Relaxed structures: CdO

The outermost plane of Cd on both faces of a (001) film of CdO was replaced by Mg, Fe or Cu. The film has 10 atoms in its cell. They relaxed, at the in-plane lattice that an earlier step gave it.

A (001) film of CdO, about 12 Å thick, relaxed in PBEsol (Quantum ESPRESSO):
10
Lattice="3.3138 0 0 0 3.3138 0 0 0 22.4059" pbc="T T F"
O 0 0 6.479
Cd 1.657 1.657 6.5
Cd 0 0 8.838
O 1.657 1.657 8.844
O 0 0 11.203
Cd 1.657 1.657 11.203
Cd 0 0 13.568
O 1.657 1.657 13.562
O 0 0 15.926
Cd 1.657 1.657 15.906

A (001) film of CdO, about 12 Å thick, with Mg for the outermost Cd, relaxed in PBEsol (Quantum ESPRESSO):
10
Lattice="3.3138 0 0 0 3.3138 0 0 0 22.3847" pbc="T T F"
O 0 0 6.598
Mg 1.657 1.657 6.747
O 1.657 1.657 8.806
Cd 0 0 8.857
O 0 0 11.192
Cd 1.657 1.657 11.192
Cd 0 0 13.528
O 1.657 1.657 13.578
Mg 1.657 1.657 15.638
O 0 0 15.787

A (001) film of CdO, about 12 Å thick, with Fe for the outermost Cd, spin-polarized, relaxed in PBEsol (Quantum ESPRESSO):
10
Lattice="3.3138 0 0 0 3.3138 0 0 0 22.3847" pbc="T T F"
O 0 0 6.56
Fe 1.657 1.657 6.713
O 1.657 1.657 8.706
Cd 0 0 8.837
O 0 0 11.192
Cd 1.657 1.657 11.192
Cd 0 0 13.548
O 1.657 1.657 13.679
Fe 1.657 1.657 15.671
O 0 0 15.824

A (001) film of CdO, about 12 Å thick, with Cu for the outermost Cd, relaxed in PBEsol (Quantum ESPRESSO):
10
Lattice="3.3138 0 0 0 3.3138 0 0 0 22.3847" pbc="T T F"
O 0 0 6.64
Cu 1.657 1.657 6.755
Cd 0 0 8.845
O 1.657 1.657 8.845
O 0 0 11.192
Cd 1.657 1.657 11.192
Cd 0 0 13.539
O 1.657 1.657 13.54
Cu 1.657 1.657 15.629
O 0 0 15.745
